Relaxed structures: MgHf3N4

One point defect at a time was put into MgHf3N4: N vacancy (next to 6 Hf); N vacancy (next to 4 Hf and 2 Mg); Mg vacancy. The perfect cell has 32 atoms. Its lattice was held, and the atoms relaxed.

MgHf3N4 (Pm-3m), relaxed in rev-vdW-DF2 (VASP):
{"group": "Pm-3m", "cell": {"a": 4.479}, "sites": [["Hf", "3c", 0, 0.5, 0.5], ["Mg", "1a", 0, 0, 0], ["N", "1b", 0.5, 0.5, 0.5], ["N", "3d", 0, 0, 0.5]]}

MgHf3N4 (Pm-3m), relaxed in OFR2 (VASP):
{"group": "Pm-3m", "cell": {"a": 4.462}, "sites": [["Hf", "3c", 0, 0.5, 0.5], ["Mg", "1a", 0, 0, 0], ["N", "1b", 0.5, 0.5, 0.5], ["N", "3d", 0, 0, 0.5]]}

A neutral N vacancy (next to 6 Hf) in MgHf3N4 (Pm-3m), 32-atom cell, relaxed in r2SCAN (our DFT code):
{"group": "Im-3m", "cell": {"a": 8.972}, "sites": [["Hf", "12d", 0, 0.25, 0.5], ["Hf", "12e", 0, 0, 0.2547], ["Mg", "8c", 0.25, 0.25, 0.25], ["N", "6b", 0, 0, 0.5], ["N", "24h", 0, 0.2502, 0.2502]]}

A neutral N vacancy (next to 6 Hf) in MgHf3N4 (Pm-3m), 32-atom cell, relaxed in PBEsol (our DFT code):
{"group": "Im-3m", "cell": {"a": 8.934}, "sites": [["Hf", "12d", 0, 0.25, 0.5], ["Hf", "12e", 0, 0, 0.2559], ["Mg", "8c", 0.25, 0.25, 0.25], ["N", "6b", 0, 0, 0.5], ["N", "24h", 0, 0.2498, 0.2498]]}

A neutral N vacancy (next to 6 Hf) in MgHf3N4 (Pm-3m), 32-atom cell, relaxed in OFR2 (VASP):
{"group": "Im-3m", "cell": {"a": 8.924}, "sites": [["Hf", "12d", 0, 0.25, 0.5], ["Hf", "12e", 0, 0, 0.2551], ["Mg", "8c", 0.25, 0.25, 0.25], ["N", "6b", 0, 0, 0.5], ["N", "24h", 0, 0.2501, 0.2501]]}

A neutral N vacancy (next to 4 Hf and 2 Mg) in MgHf3N4 (Pm-3m), 32-atom cell, relaxed in r2SCAN (our DFT code):
{"group": "I4/mmm", "cell": {"a": 8.972, "c": 8.972}, "sites": [["Hf", "8f", 0.25, 0.25, 0.25], ["Hf", "8i", 0, 0.2601, 0], ["Hf", "8j", 0, 0.2494, 0.5], ["Mg", "4d", 0, 0.5, 0.25], ["Mg", "4e", 0, 0, 0.2502], ["N", "2b", 0, 0, 0.5], ["N", "4c", 0, 0.5, 0], ["N", "8h", 0.2496, 0.2496, 0], ["N", "16n", 0, 0.2509, 0.2491]]}

A neutral N vacancy (next to 4 Hf and 2 Mg) in MgHf3N4 (Pm-3m), 32-atom cell, relaxed in PBEsol (our DFT code):
{"group": "I4/mmm", "cell": {"a": 8.934, "c": 8.934}, "sites": [["Hf", "8f", 0.25, 0.25, 0.25], ["Hf", "8i", 0, 0.2604, 0], ["Hf", "8j", 0, 0.2491, 0.5], ["Mg", "4d", 0, 0.5, 0.25], ["Mg", "4e", 0, 0, 0.2492], ["N", "2b", 0, 0, 0.5], ["N", "4c", 0, 0.5, 0], ["N", "8h", 0.2494, 0.2494, 0], ["N", "16n", 0, 0.2509, 0.249]]}

A neutral N vacancy (next to 4 Hf and 2 Mg) in MgHf3N4 (Pm-3m), 32-atom cell, relaxed in OFR2 (VASP):
{"group": "I4/mmm", "cell": {"a": 8.924, "c": 8.924}, "sites": [["Hf", "8f", 0.25, 0.25, 0.25], ["Hf", "8i", 0, 0.2599, 0], ["Hf", "8j", 0, 0.2494, 0.5], ["Mg", "4d", 0, 0.5, 0.25], ["Mg", "4e", 0, 0, 0.2496], ["N", "2b", 0, 0, 0.5], ["N", "4c", 0, 0.5, 0], ["N", "8h", 0.2496, 0.2496, 0], ["N", "16n", 0, 0.2509, 0.2491]]}

A neutral Mg vacancy in MgHf3N4 (Pm-3m), 32-atom cell, relaxed in r2SCAN (our DFT code):
{"group": "Im-3m", "cell": {"a": 8.972}, "sites": [["Hf", "24h", 0, 0.2472, 0.2472], ["Mg", "6b", 0, 0, 0.5], ["N", "8c", 0.25, 0.25, 0.25], ["N", "12d", 0, 0.25, 0.5], ["N", "12e", 0, 0, 0.2603]]}

A neutral Mg vacancy in MgHf3N4 (Pm-3m), 32-atom cell, relaxed in PBEsol (our DFT code):
{"group": "Im-3m", "cell": {"a": 8.934}, "sites": [["Hf", "24h", 0, 0.2473, 0.2473], ["Mg", "6b", 0, 0, 0.5], ["N", "8c", 0.25, 0.25, 0.25], ["N", "12d", 0, 0.25, 0.5], ["N", "12e", 0, 0, 0.2593]]}

A neutral Mg vacancy in MgHf3N4 (Pm-3m), 32-atom cell, relaxed in rev-vdW-DF2 (VASP):
{"group": "Im-3m", "cell": {"a": 8.959}, "sites": [["Hf", "24h", 0, 0.2472, 0.2472], ["Mg", "6b", 0, 0, 0.5], ["N", "8c", 0.25, 0.25, 0.25], ["N", "12d", 0, 0.25, 0.5], ["N", "12e", 0, 0, 0.2596]]}

A neutral Mg vacancy in MgHf3N4 (Pm-3m), 32-atom cell, relaxed in OFR2 (VASP):
{"group": "Im-3m", "cell": {"a": 8.924}, "sites": [["Hf", "24h", 0, 0.2473, 0.2473], ["Mg", "6b", 0, 0, 0.5], ["N", "8c", 0.25, 0.25, 0.25], ["N", "12d", 0, 0.25, 0.5], ["N", "12e", 0, 0, 0.2595]]}
